Relaxed structures from a DFT study of Nb on Ge's site in GeTe (R3m)

They can include metastable forms and reference structures, such as a clean host or a free molecule. Learned potentials proposed many of the starting structures, and made any amorphous part.

A periodic cell (Ge24NbTe25, charge -2, atomic moments summing to 0.7 μB), relaxed in r2SCAN+rVV10:
50
Lattice="0 0 -10.8076 10.4285 6.0209 -3.6025 0 -12.0418 -3.6025" pbc="T T T"
Te 10.253 -3.913 -16.739
Ge 8.395 -4.784 -14.5
Ge 10.375 -1.185 -14.47
Ge 4.221 -4.991 -14.448
Te 2.056 -6.139 -12.967
Te 4.225 -2.447 -12.998
Te 8.331 -2.4 -12.952
Te 10.412 1.174 -12.957
Te 6.221 -6.082 -12.882
Te 6.141 1.165 -12.848
Te 8.259 4.755 -12.595
Ge 4.175 0.034 -11.057
Ge 4.152 -7.269 -10.915
Ge 6.146 -3.609 -10.901
Ge 2.102 -3.718 -10.767
Ge 8.231 0.108 -10.847
Ge 6.117 3.517 -10.769
Te 1.749 -1.225 -9.54
Te 2.064 -8.465 -9.393
Te 8.489 -4.444 -9.382
Te 6.152 -1.188 -9.364
Te 4.226 -4.859 -9.316
Te 4.079 2.343 -9.301
Te 8.284 2.389 -9.28
Te 10.402 5.992 -9.293
Ge 6.955 -6.116 -7.454
Ge 0.079 -9.521 -7.426
Ge 2.073 -6.056 -7.273
Ge 4.176 -2.48 -7.269
Ge 0.069 -2.399 -7.299
Ge 1.964 1.118 -7.302
Ge 10.386 1.088 -7.299
Ge 6.221 1.19 -7.311
Ge 8.273 -2.363 -7.163
Ge 8.431 4.857 -6.404
Te 0.006 -7.174 -5.792
Te 2.102 -3.643 -5.75
Te 6.234 -3.629 -5.751
Te 4.142 -0.018 -5.784
Te 8.343 0.051 -5.715
Te 4.091 -7.324 -5.642
Te 6.021 3.464 -5.532
Nb 9.833 5.666 -4.07
Ge 2.129 -8.463 -3.851
Ge 8.621 3.04 -3.852
Ge 2.231 -1.212 -3.825
Ge 6.228 -1.221 -3.672
Ge 4.146 2.381 -3.634
Te 0.404 -2.483 -2.178
Te 1.742 0.994 -2.023

A periodic cell (Ge49NbTe50, charge +3), relaxed in r2SCAN+rVV10:
100
Lattice="10.4285 -6.0209 -7.205 0 12.0418 -7.205 10.4285 6.0209 7.205" pbc="T T T"
Ge 10.443 3.58 -10.911
Ge 8.352 7.185 -10.881
Ge 12.535 7.186 -10.881
Te 10.44 -1.149 -9.442
Te 8.368 2.466 -9.429
Te 12.514 2.465 -9.432
Te 6.276 6.073 -9.416
Te 10.44 6.081 -9.387
Te 14.605 6.076 -9.415
Te 4.21 9.686 -9.411
Te 8.344 9.683 -9.388
Te 12.542 9.684 -9.389
Te 16.671 9.686 -9.417
Ge 10.447 1.141 -7.313
Ge 8.395 4.765 -7.291
Ge 12.489 4.765 -7.294
Ge 10.445 8.331 -7.297
Ge 6.287 8.365 -7.295
Ge 14.605 8.363 -7.295
Ge 8.358 12.001 -7.245
Ge 12.535 12.005 -7.246
Te 10.438 -3.664 -6.063
Te 1.947 10.991 -5.985
Te 18.927 10.995 -5.981
Te 8.353 0.026 -5.837
Te 12.53 0.026 -5.837
Te 6.241 3.644 -5.804
Te 10.44 3.637 -5.822
Te 14.639 3.646 -5.805
Te 4.157 7.283 -5.828
Te 8.356 7.259 -5.817
Te 12.524 7.256 -5.819
Te 16.723 7.279 -5.827
Te 6.255 10.899 -5.802
Te 10.442 10.887 -5.777
Te 14.627 10.901 -5.802
Ge 4.372 2.456 -3.784
Ge 16.518 2.455 -3.79
Ge 10.447 13.037 -3.784
Ge 6.29 -1.254 -3.686
Ge 14.6 -1.253 -3.69
Ge 2.106 5.978 -3.707
Ge 6.293 6.01 -3.67
Ge 10.444 5.965 -3.673
Ge 14.599 6.012 -3.668
Ge 18.787 5.982 -3.707
Ge 4.191 9.59 -3.699
Ge 8.359 9.558 -3.675
Ge 12.535 9.56 -3.672
Ge 16.703 9.589 -3.699
Ge 6.269 13.186 -3.694
Ge 14.621 13.189 -3.692
Ge 10.447 -1.205 -3.612
Ge 8.379 2.384 -3.634
Ge 12.512 2.383 -3.636
Te 10.443 1.241 -2.177
Te 6.281 1.268 -2.202
Te 14.604 1.27 -2.205
Te 4.195 4.87 -2.233
Te 8.357 4.871 -2.2
Te 12.525 4.87 -2.204
Te 16.686 4.871 -2.237
Te 6.255 8.486 -2.203
Te 10.444 8.469 -2.202
Te 14.633 8.487 -2.2
Te 8.371 12.082 -2.235
Te 12.514 12.082 -2.231
Te 2.059 1.209 -2.139
Te 18.814 1.208 -2.14
Te 10.438 15.783 -2.107
Ge 4.218 -0.027 -0.076
Ge 16.669 -0.028 -0.081
Ge 2.157 3.608 -0.1
Ge 6.269 3.57 -0.071
Ge 14.627 3.575 -0.071
Ge 18.735 3.609 -0.104
Ge 4.204 7.167 -0.063
Ge 8.376 7.178 -0.059
Ge 12.522 7.175 -0.062
Ge 16.688 7.166 -0.066
Ge 6.302 10.793 -0.056
Ge 10.447 10.798 -0.093
Ge 14.588 10.792 -0.055
Ge 8.373 14.415 -0.086
Ge 12.515 14.413 -0.089
Ge 10.448 3.6 -0.038
Te 4.19 2.473 1.409
Te 8.347 2.501 1.421
Te 12.541 2.501 1.421
Te 16.693 2.473 1.405
Te 6.292 6.068 1.415
Te 10.444 6.075 1.41
Te 14.596 6.07 1.417
Te 8.394 9.675 1.411
Te 12.487 9.669 1.41
Te 10.44 13.31 1.389
Ge 8.315 4.736 3.554
Ge 12.571 4.736 3.562
Ge 10.438 8.383 3.575
Nb 10.438 6.111 6.661

A periodic cell (Ge49NbTe50, charge +1, atomic moments summing to 1.4 μB), relaxed in r2SCAN+rVV10:
100
Lattice="10.4285 -6.0209 -7.205 0 12.0418 -7.205 10.4285 6.0209 7.205" pbc="T T T"
Ge 10.432 3.589 -10.886
Ge 8.337 7.156 -10.872
Ge 12.526 7.165 -10.867
Te 10.431 -1.147 -9.415
Te 8.342 2.47 -9.399
Te 12.512 2.472 -9.398
Te 6.257 6.066 -9.386
Te 10.431 6.079 -9.38
Te 14.6 6.073 -9.387
Te 4.188 9.689 -9.393
Te 8.339 9.673 -9.367
Te 12.524 9.672 -9.371
Te 16.677 9.688 -9.386
Ge 10.435 1.136 -7.283
Ge 8.364 4.755 -7.273
Ge 12.493 4.759 -7.265
Ge 10.432 8.34 -7.253
Ge 6.272 8.377 -7.265
Ge 14.591 8.375 -7.261
Ge 4.181 11.994 -7.244
Ge 8.336 11.989 -7.224
Ge 12.527 11.988 -7.221
Ge 16.682 11.98 -7.241
Te 10.434 -3.632 -5.961
Te 18.846 10.93 -5.87
Te 1.98 10.957 -5.885
Te 8.351 0.031 -5.8
Te 12.509 0.029 -5.803
Te 6.245 3.649 -5.784
Te 10.427 3.644 -5.797
Te 14.617 3.651 -5.772
Te 4.162 7.283 -5.793
Te 8.341 7.256 -5.789
Te 12.515 7.259 -5.783
Te 16.691 7.28 -5.795
Te 6.237 10.892 -5.766
Te 14.614 10.886 -5.767
Te 10.429 10.88 -5.744
Ge 6.286 -1.269 -3.653
Ge 14.59 -1.268 -3.659
Ge 4.26 2.383 -3.685
Ge 16.571 2.397 -3.714
Ge 2.096 5.981 -3.67
Ge 10.434 5.962 -3.653
Ge 18.772 5.975 -3.67
Ge 4.186 9.585 -3.664
Ge 16.681 9.587 -3.663
Ge 10.427 13.077 -3.71
Ge 6.265 13.194 -3.66
Ge 14.604 13.199 -3.66
Ge 10.434 -1.216 -3.596
Ge 8.349 2.367 -3.628
Ge 12.508 2.362 -3.64
Ge 6.264 5.981 -3.644
Ge 14.602 5.989 -3.641
Ge 8.347 9.559 -3.643
Ge 12.522 9.559 -3.639
Te 2.018 1.216 -2.19
Te 10.426 1.244 -2.167
Te 18.847 1.244 -2.176
Te 6.272 1.26 -2.163
Te 14.578 1.26 -2.176
Te 4.178 4.869 -2.19
Te 8.344 4.861 -2.179
Te 12.515 4.859 -2.18
Te 16.678 4.864 -2.193
Te 6.24 8.473 -2.165
Te 10.43 8.467 -2.166
Te 14.618 8.479 -2.16
Te 8.344 12.073 -2.195
Te 12.509 12.081 -2.195
Te 10.463 15.78 -2.136
Ge 2.112 3.595 -0.08
Ge 6.253 3.552 -0.051
Ge 14.621 3.554 -0.054
Ge 18.759 3.592 -0.061
Ge 10.435 10.793 -0.054
Ge 10.433 3.569 -0.025
Ge 4.181 7.171 -0.048
Ge 8.347 7.167 -0.035
Ge 12.528 7.17 -0.044
Ge 16.694 7.175 -0.046
Ge 6.266 10.786 -0.043
Ge 14.603 10.785 -0.044
Ge 8.345 14.415 -0.043
Ge 12.507 14.42 -0.037
Te 4.162 2.465 1.425
Te 8.331 2.472 1.435
Te 12.53 2.464 1.423
Te 16.696 2.463 1.43
Te 6.26 6.067 1.44
Te 10.433 6.071 1.432
Te 14.604 6.069 1.435
Te 8.357 9.677 1.429
Te 12.504 9.677 1.429
Te 10.426 13.306 1.433
Ge 12.566 4.76 3.516
Ge 10.446 8.404 3.489
Ge 8.342 4.764 3.57
Nb 10.386 6.053 6.822

A periodic cell (Ge49NbTe50, charge -1, atomic moments summing to 1.5 μB), relaxed in r2SCAN+rVV10:
100
Lattice="10.4285 -6.0209 -7.205 0 12.0418 -7.205 10.4285 6.0209 7.205" pbc="T T T"
Ge 10.448 3.595 -10.892
Ge 8.358 7.164 -10.874
Ge 12.538 7.151 -10.874
Te 10.45 -1.149 -9.401
Te 8.363 2.48 -9.395
Te 12.535 2.477 -9.389
Te 6.264 6.079 -9.382
Te 10.448 6.086 -9.372
Te 14.627 6.08 -9.379
Te 4.178 9.705 -9.393
Te 8.354 9.682 -9.368
Te 12.542 9.677 -9.378
Te 16.711 9.696 -9.391
Ge 10.45 1.147 -7.275
Ge 8.364 4.766 -7.266
Ge 12.535 4.76 -7.271
Ge 6.276 8.398 -7.251
Ge 10.454 8.383 -7.25
Ge 14.618 8.394 -7.258
Ge 16.724 11.974 -7.255
Ge 2.113 8.419 -7.226
Ge 4.163 11.97 -7.249
Ge 8.35 11.998 -7.227
Ge 12.534 11.99 -7.23
Te 10.442 -3.585 -5.882
Te 8.361 0.044 -5.799
Te 12.532 0.043 -5.805
Te 6.254 3.666 -5.778
Te 10.451 3.668 -5.792
Te 14.652 3.662 -5.762
Te 4.187 7.287 -5.777
Te 8.363 7.284 -5.787
Te 12.538 7.278 -5.784
Te 16.706 7.282 -5.791
Te 2.049 10.923 -5.82
Te 6.264 10.899 -5.756
Te 14.627 10.9 -5.773
Te 18.839 10.924 -5.811
Te 10.444 10.901 -5.735
Ge 14.622 -1.269 -3.653
Ge 16.688 2.363 -3.667
Ge 2.1 5.975 -3.662
Ge 10.445 5.984 -3.661
Ge 14.636 5.987 -3.65
Ge 18.802 5.976 -3.664
Ge 4.189 9.605 -3.665
Ge 16.699 9.601 -3.662
Ge 6.277 13.202 -3.67
Ge 14.611 13.212 -3.669
Ge 6.283 -1.261 -3.647
Ge 10.449 -1.215 -3.606
Ge 4.178 2.37 -3.646
Ge 8.338 2.361 -3.644
Ge 12.547 2.361 -3.647
Ge 6.253 5.983 -3.647
Ge 8.349 9.612 -3.65
Ge 12.527 9.596 -3.64
Ge 10.437 13.184 -3.642
Te 1.967 1.206 -2.181
Te 18.939 1.206 -2.178
Te 6.268 1.262 -2.154
Te 10.443 1.267 -2.182
Te 14.618 1.263 -2.172
Te 4.192 4.87 -2.156
Te 8.36 4.873 -2.187
Te 12.534 4.874 -2.191
Te 16.706 4.866 -2.178
Te 6.258 8.495 -2.164
Te 10.441 8.496 -2.16
Te 14.633 8.493 -2.158
Te 12.528 12.106 -2.164
Te 10.437 15.815 -2.17
Te 8.37 12.099 -2.147
Ge 6.245 3.558 -0.063
Ge 14.641 3.561 -0.064
Ge 18.792 3.588 -0.066
Ge 4.201 7.192 -0.06
Ge 8.34 7.184 -0.064
Ge 12.533 7.192 -0.069
Ge 16.699 7.189 -0.055
Ge 6.285 10.787 -0.072
Ge 10.438 10.814 -0.077
Ge 14.606 10.791 -0.065
Ge 2.105 3.585 -0.048
Ge 10.435 3.568 -0.048
Ge 8.362 14.435 -0.021
Te 4.195 2.456 1.446
Te 8.347 2.472 1.429
Te 12.537 2.47 1.414
Te 16.709 2.465 1.422
Te 6.278 6.083 1.435
Te 10.444 6.093 1.405
Te 14.608 6.088 1.429
Te 8.373 9.684 1.431
Te 12.526 9.685 1.44
Te 10.453 13.313 1.446
Ge 10.447 8.417 3.411
Ge 8.346 4.78 3.492
Ge 12.54 4.775 3.498
Nb 10.444 6.042 6.968

A periodic cell (Ge49NbTe50, charge -3), relaxed in r2SCAN+rVV10:
100
Lattice="10.4285 -6.0209 -7.205 0 12.0418 -7.205 10.4285 6.0209 7.205" pbc="T T T"
Ge 10.443 3.548 -10.852
Ge 12.493 7.165 -10.844
Ge 8.35 7.23 -10.729
Te 4.259 9.689 -9.452
Te 10.489 -1.061 -9.417
Te 14.575 6.071 -9.365
Te 8.346 2.471 -9.317
Te 12.537 2.477 -9.332
Te 6.242 6.063 -9.308
Te 10.445 6.071 -9.301
Te 8.337 9.71 -9.312
Te 12.491 9.661 -9.309
Te 16.525 9.568 -9.218
Ge 4.09 11.969 -7.258
Ge 8.33 -2.33 -7.218
Ge 10.487 1.188 -7.225
Ge 4.238 4.815 -7.226
Ge 8.366 4.791 -7.196
Ge 12.484 4.771 -7.174
Ge 16.662 4.836 -7.151
Ge 10.407 8.329 -7.186
Ge 2.119 8.371 -7.171
Ge 6.295 8.415 -7.19
Ge 14.632 8.398 -7.138
Ge 12.557 11.898 -7.132
Te 10.323 -3.792 -6.036
Te 1.805 10.923 -5.952
Te 12.495 0.005 -5.741
Te 8.379 0.143 -5.732
Te 14.604 3.648 -5.702
Te 6.272 3.686 -5.734
Te 10.432 3.668 -5.701
Te 12.43 7.232 -5.675
Te 4.254 7.274 -5.685
Te 8.325 7.266 -5.705
Te 16.666 7.293 -5.678
Te 14.585 10.845 -5.664
Te 6.18 10.902 -5.743
Te 10.385 10.875 -5.697
Te 18.785 10.938 -5.378
Ge 14.708 6.076 -3.759
Ge 6.336 -1.319 -3.739
Ge 16.59 2.345 -3.693
Ge 18.777 6.016 -3.651
Ge 2.089 6.109 -3.717
Ge 12.628 9.645 -3.731
Ge 10.415 13.088 -3.684
Ge 14.633 13.151 -3.676
Ge 14.592 -1.293 -3.577
Ge 10.44 -1.235 -3.565
Ge 12.531 2.347 -3.582
Ge 4.186 2.363 -3.606
Ge 8.32 2.371 -3.568
Ge 6.218 5.988 -3.555
Ge 4.18 9.615 -3.623
Ge 16.668 9.563 -3.586
Ge 6.236 13.234 -3.619
Ge 10.461 5.992 -3.548
Ge 8.343 9.633 -3.542
Te 2.003 1.23 -2.189
Te 18.969 1.687 -2.224
Te 16.67 4.899 -2.19
Te 12.52 12.073 -2.187
Te 10.91 15.638 -2.186
Te 10.409 1.229 -2.128
Te 14.612 1.231 -2.105
Te 6.231 1.254 -2.121
Te 4.132 4.871 -2.107
Te 8.314 4.872 -2.064
Te 12.52 4.861 -2.123
Te 6.206 8.506 -2.085
Te 10.411 8.51 -2.1
Te 14.589 8.486 -2.118
Te 8.322 12.128 -2.146
Ge 17.546 -0.095 -0.335
Ge 8.691 15.251 -0.242
Ge 2.021 3.504 -0.078
Ge 12.489 7.156 -0.068
Ge 16.753 7.22 -0.07
Ge 8.307 0.06 0.041
Ge 6.235 3.527 -0.049
Ge 10.454 3.6 -0.017
Ge 14.69 3.558 -0.034
Ge 4.213 7.12 -0.011
Ge 8.356 7.183 -0.007
Ge 10.442 10.857 -0.048
Te 4.1 2.429 1.43
Te 12.568 2.468 1.446
Te 14.638 6.129 1.412
Te 12.53 9.724 1.405
Te 8.33 2.475 1.466
Te 16.741 2.468 1.452
Te 6.268 6.05 1.498
Te 10.428 6.09 1.488
Te 8.36 9.731 1.456
Te 10.45 13.36 1.464
Ge 12.741 4.774 3.351
Ge 10.604 8.562 3.383
Ge 8.569 4.929 4.329
Nb 9.85 5.726 6.672

A periodic cell (Ge49NbTe50, charge -2, atomic moments summing to 0.7 μB), relaxed in r2SCAN+rVV10:
100
Lattice="10.4285 -6.0209 -7.205 0 12.0418 -7.205 10.4285 6.0209 7.205" pbc="T T T"
Ge 12.555 7.136 -10.853
Ge 10.476 3.571 -10.813
Ge 8.382 7.126 -10.806
Te 10.43 -1.193 -9.378
Te 6.258 6.083 -9.359
Te 4.158 9.714 -9.378
Te 8.347 9.657 -9.364
Te 12.56 9.671 -9.365
Te 16.735 9.752 -9.393
Te 8.38 2.464 -9.338
Te 12.544 2.461 -9.32
Te 10.479 6.078 -9.314
Te 14.667 6.091 -9.274
Ge 10.395 1.127 -7.218
Ge 6.316 1.157 -7.185
Ge 8.367 4.768 -7.246
Ge 12.512 4.783 -7.237
Ge 6.232 8.441 -7.225
Ge 10.437 8.392 -7.21
Ge 14.599 8.434 -7.204
Ge 8.325 11.956 -7.248
Ge 12.578 11.957 -7.146
Te 1.856 11.041 -5.978
Te 6.235 3.708 -5.77
Te 10.427 3.686 -5.754
Te 8.33 7.312 -5.756
Te 12.528 7.298 -5.751
Te 4.128 7.356 -5.783
Te 6.186 10.912 -5.777
Te 8.343 0.047 -5.73
Te 12.519 0.064 -5.749
Te 14.611 3.681 -5.743
Te 16.689 7.303 -5.739
Te 10.41 10.91 -5.708
Te 14.614 10.904 -5.677
Te 10.66 -3.642 -5.615
Te 18.927 10.853 -5.611
Ge 8.347 2.256 -3.765
Ge 12.69 9.718 -3.758
Ge 14.702 13.205 -3.772
Ge 6.29 -1.308 -3.69
Ge 14.625 -1.25 -3.651
Ge 16.592 2.395 -3.734
Ge 10.436 -1.238 -3.589
Ge 12.558 2.342 -3.609
Ge 4.207 2.366 -3.641
Ge 18.799 5.929 -3.642
Ge 2.055 5.976 -3.634
Ge 6.263 6.007 -3.619
Ge 10.441 6.006 -3.612
Ge 14.682 5.979 -3.621
Ge 4.174 9.648 -3.621
Ge 8.388 9.603 -3.609
Ge 16.731 9.602 -3.617
Ge 10.445 13.188 -3.594
Ge 6.264 13.271 -3.584
Te 10.417 1.243 -2.192
Te 1.901 1.276 -2.184
Te 6.246 1.271 -2.181
Te 4.166 4.892 -2.166
Te 8.338 4.897 -2.176
Te 12.539 4.895 -2.161
Te 6.226 8.52 -2.154
Te 10.45 8.524 -2.16
Te 14.641 8.524 -2.155
Te 14.619 1.252 -2.139
Te 16.714 4.845 -2.144
Te 8.351 12.143 -2.126
Te 12.512 12.136 -2.145
Te 10.35 15.89 -2.112
Nb 20.414 0.327 -0.297
Ge 19.086 2.697 -0.2
Ge 4.121 -0.051 -0.103
Ge 17.569 0.259 -0.144
Ge 6.27 3.538 -0.101
Ge 10.48 3.517 -0.1
Ge 8.412 7.19 -0.147
Ge 12.591 7.177 -0.114
Ge 10.49 10.817 -0.141
Ge 14.632 10.858 -0.113
Ge 12.479 14.487 -0.056
Ge 14.697 3.509 0.016
Ge 2.141 3.592 0.032
Ge 4.19 7.18 -0.044
Ge 6.251 10.809 -0.041
Ge 8.357 14.42 0.015
Te 8.353 2.397 1.343
Te 10.491 6.076 1.329
Te 4.212 2.466 1.447
Te 12.535 2.464 1.439
Te 6.295 6.084 1.387
Te 8.394 9.712 1.399
Te 12.562 9.731 1.367
Te 10.439 13.317 1.448
Te 14.616 6.087 1.459
Te 16.667 2.446 1.606
Ge 10.552 8.474 3.195
Ge 8.302 4.657 3.351
Ge 12.498 4.804 3.584
Te 8.532 7.181 4.508

A periodic cell (Ge49NbTe50, atomic moments summing to 2 μB), relaxed in r2SCAN+rVV10:
100
Lattice="10.4285 -6.0209 -7.205 0 12.0418 -7.205 10.4285 6.0209 7.205" pbc="T T T"
Ge 10.435 3.592 -10.876
Ge 8.344 7.155 -10.866
Ge 12.53 7.153 -10.865
Te 10.433 -1.147 -9.4
Te 8.345 2.476 -9.381
Te 12.514 2.476 -9.387
Te 6.256 6.071 -9.377
Te 10.432 6.079 -9.371
Te 14.605 6.071 -9.377
Te 4.17 9.695 -9.385
Te 8.339 9.671 -9.363
Te 12.526 9.672 -9.364
Te 16.691 9.694 -9.384
Ge 10.44 1.138 -7.27
Ge 8.361 4.764 -7.259
Ge 12.513 4.76 -7.255
Ge 6.274 8.38 -7.25
Ge 10.438 8.372 -7.234
Ge 14.602 8.38 -7.249
Ge 4.176 11.97 -7.223
Ge 8.344 11.983 -7.229
Ge 12.535 11.983 -7.231
Ge 16.695 11.972 -7.226
Te 10.429 -3.586 -5.885
Te 8.35 0.043 -5.79
Te 12.514 0.04 -5.79
Te 6.247 3.656 -5.772
Te 10.429 3.655 -5.787
Te 14.619 3.656 -5.767
Te 4.176 7.281 -5.779
Te 8.346 7.27 -5.771
Te 12.517 7.27 -5.771
Te 16.693 7.28 -5.784
Te 2.026 10.922 -5.82
Te 6.245 10.888 -5.762
Te 14.615 10.887 -5.76
Te 18.827 10.919 -5.817
Te 10.434 10.897 -5.739
Ge 16.647 2.372 -3.65
Ge 2.092 5.98 -3.656
Ge 10.437 5.967 -3.65
Ge 18.786 5.983 -3.655
Ge 4.181 9.593 -3.652
Ge 16.69 9.593 -3.651
Ge 6.267 13.2 -3.651
Ge 14.608 13.202 -3.654
Ge 6.276 -1.272 -3.639
Ge 14.601 -1.272 -3.642
Ge 10.438 -1.224 -3.598
Ge 4.224 2.365 -3.648
Ge 8.344 2.36 -3.634
Ge 12.53 2.36 -3.633
Ge 6.262 5.977 -3.633
Ge 14.617 5.983 -3.635
Ge 8.353 9.585 -3.632
Ge 12.521 9.586 -3.627
Ge 10.437 13.155 -3.634
Te 1.987 1.211 -2.194
Te 18.869 1.211 -2.196
Te 6.269 1.258 -2.159
Te 10.43 1.256 -2.167
Te 14.595 1.26 -2.162
Te 4.173 4.872 -2.175
Te 8.347 4.864 -2.175
Te 12.519 4.866 -2.179
Te 16.689 4.874 -2.175
Te 6.245 8.481 -2.154
Te 10.429 8.477 -2.164
Te 14.618 8.484 -2.153
Te 8.342 12.092 -2.166
Te 12.522 12.097 -2.163
Te 10.43 15.809 -2.169
Ge 14.629 3.552 -0.053
Ge 2.096 3.598 -0.041
Ge 6.245 3.552 -0.049
Ge 10.44 3.56 -0.035
Ge 18.781 3.598 -0.047
Ge 4.181 7.183 -0.048
Ge 8.34 7.174 -0.048
Ge 12.533 7.175 -0.047
Ge 16.693 7.184 -0.049
Ge 6.264 10.781 -0.047
Ge 10.438 10.795 -0.049
Ge 14.611 10.78 -0.045
Ge 8.345 14.425 -0.019
Ge 12.535 14.428 -0.011
Te 4.164 2.464 1.44
Te 8.334 2.462 1.421
Te 12.531 2.461 1.423
Te 16.698 2.466 1.434
Te 6.257 6.077 1.435
Te 10.43 6.08 1.421
Te 14.604 6.075 1.438
Te 8.35 9.681 1.434
Te 12.511 9.68 1.436
Te 10.431 13.306 1.443
Ge 8.334 4.763 3.502
Ge 12.539 4.762 3.504
Ge 10.435 8.397 3.461
Nb 10.423 6.045 6.947

A periodic cell (Ge49NbTe50, charge +2, atomic moments summing to 0.7 μB), relaxed in r2SCAN+rVV10:
100
Lattice="10.4285 -6.0209 -7.205 0 12.0418 -7.205 10.4285 6.0209 7.205" pbc="T T T"
Ge 10.447 3.584 -10.897
Ge 8.35 7.175 -10.876
Ge 12.532 7.186 -10.874
Te 10.455 -1.144 -9.417
Te 8.367 2.47 -9.413
Te 12.515 2.471 -9.414
Te 6.273 6.074 -9.397
Te 10.443 6.084 -9.38
Te 14.606 6.079 -9.404
Te 4.206 9.693 -9.41
Te 8.351 9.686 -9.368
Te 12.541 9.681 -9.383
Te 16.688 9.681 -9.399
Ge 10.452 1.146 -7.286
Ge 8.384 4.766 -7.281
Ge 12.493 4.769 -7.272
Ge 10.447 8.338 -7.273
Ge 6.287 8.376 -7.284
Ge 14.612 8.374 -7.274
Ge 8.355 11.99 -7.235
Ge 12.527 11.999 -7.235
Te 10.467 -3.628 -5.989
Te 1.947 10.986 -5.942
Te 18.895 10.963 -5.927
Te 8.362 0.038 -5.816
Te 12.53 0.039 -5.806
Te 6.252 3.653 -5.789
Te 10.437 3.652 -5.801
Te 14.64 3.66 -5.781
Te 4.167 7.292 -5.814
Te 8.356 7.265 -5.804
Te 12.53 7.266 -5.794
Te 16.719 7.288 -5.805
Te 6.251 10.899 -5.785
Te 10.44 10.889 -5.757
Te 14.624 10.9 -5.786
Ge 16.522 2.453 -3.774
Ge 6.297 -1.261 -3.666
Ge 14.611 -1.266 -3.676
Ge 4.323 2.428 -3.733
Ge 2.11 5.986 -3.692
Ge 6.285 6.002 -3.658
Ge 10.446 5.97 -3.654
Ge 14.608 6.006 -3.653
Ge 18.793 5.972 -3.686
Ge 4.192 9.594 -3.679
Ge 8.364 9.566 -3.658
Ge 16.701 9.594 -3.679
Ge 10.442 13.065 -3.733
Ge 6.269 13.187 -3.681
Ge 14.624 13.197 -3.673
Ge 10.449 -1.204 -3.6
Ge 8.367 2.383 -3.622
Ge 12.511 2.37 -3.637
Ge 12.538 9.563 -3.647
Te 6.274 1.27 -2.176
Te 10.44 1.253 -2.167
Te 14.6 1.269 -2.195
Te 4.199 4.889 -2.212
Te 8.355 4.873 -2.189
Te 12.526 4.872 -2.188
Te 16.692 4.877 -2.215
Te 6.255 8.488 -2.185
Te 10.443 8.477 -2.176
Te 14.631 8.489 -2.175
Te 8.361 12.078 -2.212
Te 12.519 12.094 -2.206
Te 2.091 1.195 -2.147
Te 18.816 1.222 -2.135
Te 10.501 15.787 -2.138
Ge 4.204 -0.03 -0.058
Ge 16.677 -0.04 -0.057
Ge 2.137 3.625 -0.097
Ge 6.265 3.569 -0.056
Ge 14.633 3.564 -0.068
Ge 18.772 3.598 -0.067
Ge 4.208 7.172 -0.053
Ge 12.534 7.17 -0.052
Ge 16.704 7.18 -0.056
Ge 10.45 10.798 -0.073
Ge 8.364 14.413 -0.078
Ge 12.511 14.414 -0.07
Ge 10.448 3.591 -0.028
Ge 8.372 7.179 -0.042
Ge 6.303 10.792 -0.048
Ge 14.605 10.79 -0.042
Te 4.179 2.478 1.412
Te 8.344 2.495 1.439
Te 12.544 2.479 1.413
Te 16.701 2.472 1.423
Te 6.284 6.078 1.432
Te 10.449 6.078 1.427
Te 14.614 6.078 1.425
Te 8.389 9.681 1.422
Te 12.495 9.672 1.429
Te 10.438 13.311 1.406
Ge 12.594 4.756 3.491
Ge 8.365 4.718 3.579
Ge 10.494 8.369 3.597
Nb 10.389 6.117 6.725
